Relaxed structures: TiNbAlC

In TiNbAlC, one Ti atom in 8 was replaced by Mo or W. All runs used one cell of 32 atoms, in which the atoms and the lattice relaxed.

Mo substituting for Ti in TiNbAlC (P-3m1), 1 in 8, relaxed in r2SCAN (VASP):
{"group": "P3m1", "cell": {"a": 6.151, "c": 13.801}, "sites": [["Al", "1a", 0, 0, 0.2461], ["Al", "1c", "2/3", "1/3", 0.7531], ["Al", "3d", 0.1654, 0.3308, 0.7555], ["Al", "3d", 0.5001, 0.0002, 0.2461], ["C", "1b", "1/3", "2/3", 0.5004], ["C", "1b", "1/3", "2/3", 0.9999], ["C", "3d", 0.3336, 0.1668, 0.5004], ["C", "3d", 0.3338, 0.1669, 0.9997], ["Mo", "1a", 0, 0, 0.9166], ["Nb", "1a", 0, 0, 0.5907], ["Nb", "1c", "2/3", "1/3", 0.4095], ["Nb", "3d", 0.0003, 0.5001, 0.592], ["Nb", "3d", 0.1667, 0.3335, 0.4091], ["Ti", "1c", "2/3", "1/3", 0.0817], ["Ti", "3d", 0.0005, 0.5003, 0.9152], ["Ti", "3d", 0.1665, 0.3331, 0.0828]]}

Mo substituting for Ti in TiNbAlC (P-3m1), 1 in 8, relaxed in PBEsol (VASP):
{"group": "P3m1", "cell": {"a": 6.119, "c": 13.714}, "sites": [["Al", "1a", 0, 0, 0.2458], ["Al", "1c", "2/3", "1/3", 0.7534], ["Al", "3d", 0.0001, 0.5, 0.2459], ["Al", "3d", 0.1655, 0.331, 0.7555], ["C", "1b", "1/3", "2/3", 0.5004], ["C", "1b", "1/3", "2/3", 0.9999], ["C", "3d", 0.3336, 0.1668, 0.5004], ["C", "3d", 0.3338, 0.1669, 0.9996], ["Mo", "1a", 0, 0, 0.9173], ["Nb", "1a", 0, 0, 0.5904], ["Nb", "1c", "2/3", "1/3", 0.4098], ["Nb", "3d", 0.0002, 0.5001, 0.5916], ["Nb", "3d", 0.1667, 0.3335, 0.4096], ["Ti", "1c", "2/3", "1/3", 0.0812], ["Ti", "3d", 0.0007, 0.5004, 0.9157], ["Ti", "3d", 0.1666, 0.3333, 0.0823]]}
